Relaxed structures: NbWS2Se2

In NbWS2Se2, one Nb atom in 4 was replaced by V or Ta. All runs used one cell of 24 atoms, in which the atoms and the lattice relaxed.

V substituting for Nb in NbWS2Se2 (P-6m2), 1 in 4, spin-polarized, relaxed in PBE+D3(BJ) (GPAW):
{"group": "P-6m2", "cell": {"a": 6.513, "c": 12.389}, "sites": [["Nb", "3j", 0.5016, 0.0033, 0], ["S", "2g", 0, 0, 0.3758], ["S", "6n", 0.0001, 0.5, 0.3757], ["Se", "2i", "2/3", "1/3", 0.142], ["Se", "6n", 0.1627, 0.3255, 0.1368], ["V", "1a", 0, 0, 0], ["W", "1f", "2/3", "1/3", 0.5], ["W", "3k", 0.1667, 0.3333, 0.5]]}

Ta substituting for Nb in NbWS2Se2 (P-6m2), 1 in 4, relaxed in PBE+D3(BJ) (GPAW):
{"group": "P-6m2", "cell": {"a": 6.55, "c": 12.394}, "sites": [["Nb", "3j", 0.5011, 0.0021, 0], ["S", "2g", 0, 0, 0.3763], ["S", "6n", 0, 0.5, 0.3763], ["Se", "2i", "2/3", "1/3", 0.1408], ["Se", "6n", 0.1667, 0.3333, 0.1397], ["Ta", "1a", 0, 0, 0], ["W", "1f", "2/3", "1/3", 0.5], ["W", "3k", 0.1667, 0.3333, 0.5]]}
